Relaxed structures: PtTe2

In PtTe2, a fraction x of the Pt atoms was replaced by Ti. Every composition used one cell of 6 atoms with 2 of these sites, and the atoms and the lattice relaxed.

PtTe2 (C2/m), relaxed in PBE+D3(BJ) (VASP):
{"group": "C2/m", "cell": {"a": 7.015, "b": 4.051, "c": 5.09, "beta": 90.02}, "sites": [["Pt", "2a", 0, 0, 0], ["Te", "4i", 0.1665, 0.5, 0.733]]}

PtTe2 (started in C2/m), relaxed in optB88-vdW (CP2K):
{"group": "P-3m1", "cell": {"a": 4.111, "c": 5.539}, "sites": [["Pt", "1a", 0, 0, 0], ["Te", "2d", "1/3", "2/3", 0.745]]}

TiPtTe4 (C2/m), unstable to distortion according to a learned potential, relaxed in optB88-vdW (CP2K):
{"group": "C2/m", "cell": {"a": 14.292, "b": 3.976, "c": 6.847, "beta": 118.14}, "sites": [["Pt", "2d", 0, 0.5, 0.5], ["Te", "4i", 0.1242, 0, 0.4589], ["Te", "4i", 0.1273, 0.5, 0.9577], ["Ti", "2a", 0, 0, 0]]}

TiTe2 (C2/m), relaxed in optB88-vdW (CP2K):
{"group": "C2/m", "cell": {"a": 6.635, "b": 3.833, "c": 6.711, "beta": 90.0}, "sites": [["Te", "4i", 0.1666, 0.5, 0.7464], ["Ti", "2a", 0, 0, 0]]}
